Relaxed structures: BaCaBiSbO6

In BaCaBiSbO6, every Sb atom was replaced by P, As or Ta. Each began in the structure of BaCaBiSbO6, and the atoms and the lattice relaxed within its symmetry.

BaCaBiSbO6 (R3), relaxed in r2SCAN+D3(BJ) (our DFT code):
{"group": "R3", "cell": {"a": 5.976, "c": 14.356}, "sites": [["Ba", "3a", 0, 0, 0.2495], ["Bi", "3a", 0, 0, 0.9988], ["Ca", "3a", 0, 0, 0.7226], ["O", "9b", 0.0402, 0.4547, 0.254], ["O", "9b", 0.0777, 0.7066, 0.0895], ["Sb", "3a", 0, 0, 0.4988]]}

BaCaBiSbO6 (R3), relaxed in SOGGA11-X (VASP):
{"group": "R3", "cell": {"a": 6.005, "c": 14.507}, "sites": [["Ba", "3a", 0, 0, 0.2485], ["Bi", "3a", 0, 0, 0.9975], ["Ca", "3a", 0, 0, 0.7208], ["O", "9b", 0.0408, 0.4563, 0.254], ["O", "9b", 0.0795, 0.7076, 0.0908], ["Sb", "3a", 0, 0, 0.4988]]}

BaCaBiSbO6 (R3), relaxed in HSE06 (VASP):
{"group": "R3", "cell": {"a": 5.982, "c": 14.432}, "sites": [["Ba", "3a", 0, 0, 0.2496], ["Bi", "3a", 0, 0, 0.9987], ["Ca", "3a", 0, 0, 0.7216], ["O", "9b", 0.04, 0.4542, 0.2538], ["O", "9b", 0.0797, 0.7095, 0.0899], ["Sb", "3a", 0, 0, 0.4989]]}

BaCaBiPO6 (R3), relaxed in PBEsol (our DFT code):
{"group": "R3", "cell": {"a": 5.739, "c": 13.499}, "sites": [["Ba", "3a", 0, 0, 0.2493], ["Bi", "3a", 0, 0, 0.9971], ["Ca", "3a", 0, 0, 0.7296], ["O", "9b", 0.0574, 0.4795, 0.2465], ["O", "9b", 0.1198, 0.7276, 0.0952], ["P", "3a", 0, 0, 0.499]]}

BaCaBiPO6 (R3), relaxed in HSE06 (VASP):
{"group": "R3", "cell": {"a": 5.73, "c": 13.557}, "sites": [["Ba", "3a", 0, 0, 0.2491], ["Bi", "3a", 0, 0, 0.9967], ["Ca", "3a", 0, 0, 0.7303], ["O", "9b", 0.0562, 0.4842, 0.2455], ["O", "9b", 0.1273, 0.7361, 0.096], ["P", "3a", 0, 0, 0.4991]]}

BaCaBiAsO6 (R3), relaxed in PBEsol (our DFT code):
{"group": "R3", "cell": {"a": 5.857, "c": 13.857}, "sites": [["As", "3a", 0, 0, 0.4987], ["Ba", "3a", 0, 0, 0.2497], ["Bi", "3a", 0, 0, 0.9979], ["Ca", "3a", 0, 0, 0.7255], ["O", "9b", 0.0484, 0.4661, 0.2509], ["O", "9b", 0.0975, 0.7157, 0.0919]]}

BaCaBiAsO6 (R3), relaxed in HSE06 (VASP):
{"group": "R3", "cell": {"a": 5.853, "c": 13.914}, "sites": [["As", "3a", 0, 0, 0.499], ["Ba", "3a", 0, 0, 0.2493], ["Bi", "3a", 0, 0, 0.9974], ["Ca", "3a", 0, 0, 0.7261], ["O", "9b", 0.0478, 0.4698, 0.2498], ["O", "9b", 0.1036, 0.7218, 0.0929]]}

BaCaBiTaO6 (R3), relaxed in PBEsol (our DFT code) (doubtful: two programs disagree under PBEsol):
{"group": "R3", "cell": {"a": 5.96, "c": 14.45}, "sites": [["Ba", "3a", 0, 0, 0.2452], ["Bi", "3a", 0, 0, 0.9963], ["Ca", "3a", 0, 0, 0.7173], ["O", "9b", 0.0409, 0.4521, 0.2557], ["O", "9b", 0.0713, 0.697, 0.0928], ["Ta", "3a", 0, 0, 0.4954]]}

BaCaBiTaO6 (R3), relaxed in r2SCAN+D3(BJ) (our DFT code):
{"group": "R3", "cell": {"a": 5.967, "c": 14.482}, "sites": [["Ba", "3a", 0, 0, 0.2452], ["Bi", "3a", 0, 0, 0.9958], ["Ca", "3a", 0, 0, 0.7183], ["O", "9b", 0.0387, 0.4548, 0.2556], ["O", "9b", 0.0724, 0.696, 0.0929], ["Ta", "3a", 0, 0, 0.4953]]}

BaCaBiTaO6 (R3), relaxed in SOGGA11-X (VASP):
{"group": "R3", "cell": {"a": 5.997, "c": 14.781}, "sites": [["Ba", "3a", 0, 0, 0.2417], ["Bi", "3a", 0, 0, 0.9919], ["Ca", "3a", 0, 0, 0.7156], ["O", "9b", 0.0364, 0.4547, 0.2566], ["O", "9b", 0.072, 0.6917, 0.0957], ["Ta", "3a", 0, 0, 0.4942]]}

BaCaBiTaO6 (R3), relaxed in HSE06 (VASP):
{"group": "R3", "cell": {"a": 5.971, "c": 14.605}, "sites": [["Ba", "3a", 0, 0, 0.2439], ["Bi", "3a", 0, 0, 0.9947], ["Ca", "3a", 0, 0, 0.7171], ["O", "9b", 0.0379, 0.4539, 0.2556], ["O", "9b", 0.0739, 0.698, 0.0941], ["Ta", "3a", 0, 0, 0.4953]]}

BaCaBiAsO6 (R3), held on the lattice of BaCaBiSbO6, relaxed in r2SCAN (our DFT code):
{"group": "R3", "cell": {"a": 5.994, "c": 14.421}, "sites": [["As", "3a", 0, 0, 0.496], ["Ba", "3a", 0, 0, 0.246], ["Bi", "3a", 0, 0, 0.9918], ["Ca", "3a", 0, 0, 0.7189], ["O", "9b", 0.0477, 0.4707, 0.2529], ["O", "9b", 0.1046, 0.7191, 0.0962]]}

BaCaBiAsO6 (R3), held on the lattice of BaCaBiSbO6, relaxed in PBEsol (our DFT code):
{"group": "R3", "cell": {"a": 5.98, "c": 14.377}, "sites": [["As", "3a", 0, 0, 0.4966], ["Ba", "3a", 0, 0, 0.2476], ["Bi", "3a", 0, 0, 0.9938], ["Ca", "3a", 0, 0, 0.7183], ["O", "9b", 0.0489, 0.4676, 0.253], ["O", "9b", 0.1014, 0.7178, 0.0949]]}

BaCaBiAsO6 (R3), held on the lattice of BaCaBiSbO6, relaxed in HSE06 (VASP):
{"group": "R3", "cell": {"a": 5.982, "c": 14.432}, "sites": [["As", "3a", 0, 0, 0.4968], ["Ba", "3a", 0, 0, 0.2456], ["Bi", "3a", 0, 0, 0.992], ["Ca", "3a", 0, 0, 0.7186], ["O", "9b", 0.0478, 0.4712, 0.2523], ["O", "9b", 0.1069, 0.7227, 0.0967]]}
